Relaxed structures from a DFT study of Ba on Y's site in Y2O3 (Ia-3)

They can include metastable forms and reference structures, such as a clean host or a free molecule. Learned potentials proposed many of the starting structures, and made any amorphous part.

A periodic cell (BaO48Y31, net moment 1 μB), relaxed in HSE06:
80
Lattice="0 0 -10.6087 0 10.6087 0 10.6087 0 0" pbc="T T T"
Y 0.025 5.288 -10.583
Y 5.297 5.314 -10.607
Y 7.948 7.577 -10.576
Y 2.677 8.248 -10.59
Y 5.286 10.587 -10.595
Y 7.823 2.339 -10.529
O 3.772 1.361 -9.564
O 1.476 6.612 -9.58
O 6.756 3.938 -9.549
O 8.95 9.115 -9.362
O 1.044 3.76 -9.247
O 6.341 6.772 -9.215
O 4.302 9.104 -9.223
O 6.606 1.04 -9.088
O 9.335 1.636 -9.114
O 3.92 4.258 -9.127
O 9.223 6.268 -9.126
O 1.454 9.373 -8.994
Y 5.253 2.648 -8.286
Y 10.57 7.923 -8.26
Y 2.303 5.277 -7.963
Y 2.989 10.566 -7.952
Y 8.252 0.009 -7.902
Y 7.593 5.296 -7.938
Y 10.569 2.652 -7.598
Y 5.322 7.955 -7.598
O 1.361 1.036 -6.832
O 9.208 4.267 -6.78
O 3.93 6.333 -6.808
O 6.673 9.559 -6.75
O 4.246 1.475 -6.694
O 6.333 3.807 -6.68
O 1.053 6.77 -6.697
O 9.558 9.104 -6.611
O 1.477 3.924 -6.357
O 9.113 1.377 -6.281
O 6.803 6.688 -6.326
O 3.831 9.212 -6.345
Y 5.29 0.003 -5.316
Y 2.655 2.304 -5.349
Y 7.955 3.008 -5.293
Y 5.299 5.305 -5.309
Y 10.604 5.325 -5.338
Y 2.655 7.598 -5.329
Y 7.953 8.316 -5.275
Y 0.003 10.602 -5.305
O 6.754 1.401 -4.274
O 3.802 3.931 -4.267
O 9.112 6.699 -4.257
O 1.486 9.21 -4.318
O 1.073 1.486 -4.002
O 9.582 3.871 -3.956
O 3.934 1.048 -3.854
O 1.396 6.324 -3.852
O 4.282 6.814 -3.932
O 6.351 9.151 -3.911
O 6.678 4.269 -3.817
O 9.248 9.611 -3.697
Y 5.276 2.66 -3.008
Y 0.044 7.926 -3.007
Y 7.538 0.045 -2.689
Y 3.03 5.348 -2.659
Y 8.299 5.319 -2.693
Y 2.378 10.561 -2.703
Y 0.188 2.762 -2.456
Y 5.331 7.963 -2.296
O 9.126 1.504 -1.702
O 1.407 4.346 -1.489
O 6.695 6.339 -1.49
O 1.242 8.947 -1.491
O 3.984 9.556 -1.492
O 6.294 1.478 -1.372
O 4.277 3.846 -1.393
O 9.564 6.742 -1.374
O 1.672 1.492 -1.284
O 9.103 3.808 -1.105
O 3.858 6.684 -1.043
O 6.854 9.248 -1.048
Ba 10.589 0.009 -0.033
Y 2.681 3.001 -0.032

A periodic cell (BaO48Y31, net moment 1 μB), relaxed in DD-RSH-CAM:
80
Lattice="0 0 -10.6087 0 10.6087 0 10.6087 0 0" pbc="T T T"
Ba 0.049 0.03 -10.561
Y 5.298 5.317 -10.605
Y 10.607 5.296 -10.595
Y 7.944 7.59 -10.571
Y 2.681 8.245 -10.591
Y 5.301 10.599 -10.603
Y 7.862 2.397 -10.534
O 3.776 1.368 -9.574
O 1.476 6.624 -9.565
O 6.756 3.938 -9.545
O 8.959 9.131 -9.37
O 1.044 3.772 -9.243
O 6.339 6.767 -9.21
O 4.307 9.117 -9.227
O 6.61 1.061 -9.104
O 9.331 1.664 -9.119
O 3.919 4.258 -9.129
O 9.216 6.284 -9.122
O 1.473 9.362 -8.972
Y 5.255 2.647 -8.288
Y 10.574 7.918 -8.254
Y 2.298 5.282 -7.963
Y 8.24 0.014 -7.911
Y 7.595 5.3 -7.936
Y 3.001 10.569 -7.95
Y 10.57 2.669 -7.59
Y 5.314 7.95 -7.604
O 1.36 1.043 -6.835
O 9.203 4.27 -6.768
O 3.923 6.34 -6.798
O 6.669 9.556 -6.762
O 4.245 1.472 -6.696
O 6.335 3.811 -6.682
O 1.046 6.768 -6.69
O 9.55 9.115 -6.62
O 1.472 3.925 -6.353
O 3.829 9.212 -6.352
O 9.113 1.385 -6.295
O 6.793 6.684 -6.336
Y 10.605 0.004 -5.301
Y 2.646 2.303 -5.344
Y 7.952 3.006 -5.294
Y 5.299 5.3 -5.307
Y 10.599 5.325 -5.321
Y 2.647 7.6 -5.325
Y 7.962 8.293 -5.296
Y 5.278 10.607 -5.328
O 6.75 1.381 -4.283
O 3.814 3.919 -4.261
O 9.122 6.696 -4.252
O 1.477 9.218 -4.312
O 1.062 1.503 -3.994
O 3.933 1.046 -3.853
O 9.578 3.864 -3.948
O 4.27 6.797 -3.927
O 6.333 9.118 -3.932
O 6.688 4.256 -3.816
O 1.397 6.333 -3.845
O 9.223 9.584 -3.734
Y 5.293 2.656 -3.014
Y 0.038 7.934 -2.999
Y 3.032 5.337 -2.665
Y 2.364 10.579 -2.701
Y 7.495 10.565 -2.731
Y 8.307 5.309 -2.648
Y 0.16 2.802 -2.42
Y 5.311 7.946 -2.293
O 9.167 1.272 -1.77
O 1.415 4.352 -1.491
O 6.688 6.336 -1.476
O 1.238 8.97 -1.479
O 3.979 9.565 -1.493
O 6.381 1.485 -1.392
O 4.287 3.838 -1.393
O 9.558 6.782 -1.368
O 1.655 1.515 -1.283
O 9.14 3.866 -1.098
O 6.814 9.221 -1.062
O 3.853 6.683 -1.046
Y 2.68 3.016 -0.028
